Crystal record: CoRh2Ir (Pmm2)

CoRh2Ir was derived from Ru3Ir (Pmm2; itself made from Ru by substitution) by replacing Ru by Co, then replacing 66.7% of the Co by Rh in an ordered pattern.

Method
The geometry is from PBE (VASP, 450 eV cutoff) under symmetry constraints. Values from the machine-learned potential PET-OMat-S follow a separate relaxation.

Computing times, on virtual CPUs of a shared server
Method | k-points | One run
PBE (VASP) | 14×9×8 | 2.8 min on 2 CPUs
PET-OMat-S | n/a | under 1 s on 1 CPU
One run is the wall time to compute the 4-atom cell from scratch, at fixed geometry with those k-points, plus any analysis of its bands, orbitals and charges, which differs between methods.

The density of states is a broadened average over interpolated bands, and can be 20% or more from the value at the Fermi level itself. Bulk CoRh2Ir was computed with parallel spins. At its relaxed geometry under PBE, one antiparallel start ends within 15 meV per magnetic atom, so the true order is left open.

Structure
The crystal is orthorhombic (Pmm2). Its primitive cell in POSCAR format:
CoRh2Ir
1.0
-2.6976 0 0
0 -4.3141 0
0 0 4.6779
Co Rh Ir
1 2 1
Direct
0 0 0.1656
0.5 0.5 0.3302
0.5 0 0.6673
0 0.5 0.8369

Stability
At 0 K, PET-OMat-S finds no imaginary vibration in a supercell of 64 atoms. In PBE it is unstable against its elements.

Properties
Formation energy (eV/atom): PBE gives 0.023, PET-OMat-S gives 0.024
Spin moment per atom (μB): PBE gives 0.71
Volume per atom (Å³): PBE gives 13.61, PET-OMat-S gives 13.58
Bulk modulus (GPa): PET-OMat-S gives 221
Density of states within 0.4 eV of E_F (states/eV per atom): PBE gives 1.32

It has no band gap in PBE, and the states at the Fermi level are mainly Rh d, Co d and Ir d.